Tetragonal Hf4ZnSn from first principles

This crystal was modelled from Hf2Sn (I4/mmm) by making a 2 + 2 superlattice of Sn and Zn (001) planes.

We optimised the atoms and lattice with plane-wave r2SCAN in our DFT code, keeping the symmetry. For comparison we relaxed it with the hybrid HSE06 (our DFT code), PBEsol (our DFT code) and the machine-learned potential MACE-MPA-0.

Computing times, on virtual CPUs of a shared AMD EPYC server
Method | k-points | One run
r2SCAN (our DFT code) | 10×10×2 | 69 s on 2 CPUs
r2SCAN (VASP) | 10×10×2 | not given
PBEsol (our DFT code) | 10×10×2 | 79 s on 1 CPU
HSE06 (our DFT code) | 10×10×2 | 69 s on 16 CPUs
HSEsol (our DFT code) | 10×10×2 | 43 s on 16 CPUs
MACE-MPA-0 | n/a | under 1 s on 1 CPU
One run is the wall time to compute the 12-atom cell from scratch, at fixed geometry with those k-points, plus any analysis of its bands, orbitals and charges, which differs between methods.

The cell's proportions changed by 49% as it relaxed. HSE06 tends to make a metal's bands too wide and its moments too large, so a GGA is often nearer to measurement. The density of states is a broadened average over interpolated bands, and can be 20% or more from the value at the Fermi level itself.

{"space_group": "P4/nmm (No. 129, origin choice 1)", "abc_angstrom": [3.186, 3.186, 24.671], "angles": [90, 90, 90], "sites": [["Zn", "2c", 0, 0.5, 0.1152], ["Sn", "2c", 0.5, 0, 0.3651], ["Hf", "2c", 0.5, 0, 0.0424], ["Hf", "2c", 0, 0.5, 0.4566], ["Hf", "2c", 0, 0.5, 0.2731], ["Hf", "2c", 0.5, 0, 0.1879]]}

Property | r2SCAN | HSE06 | PBEsol | MACE-MPA-0
Formation energy (eV/atom) | −0.199 | −0.200 | −0.213 | −0.193
Volume per atom (Å³) | 20.86 | 21.17 | 20.35 | 20.90
Bulk modulus (GPa) | n/a | n/a | 109 | 88
Density of states within 0.4 eV of E_F (states/eV per atom) | 0.59 | 0.47 | 0.69 | n/a
Shear modulus (GPa) | n/a | n/a | 44 | 30
Debye temperature from elasticity (K) | n/a | n/a | 233 | 194

It has no band gap in r2SCAN, and the states at the Fermi level are mainly Hf d. It has none in HSE06 or HSEsol either.

At 0 K, PBEsol finds no imaginary vibration at the zone centre.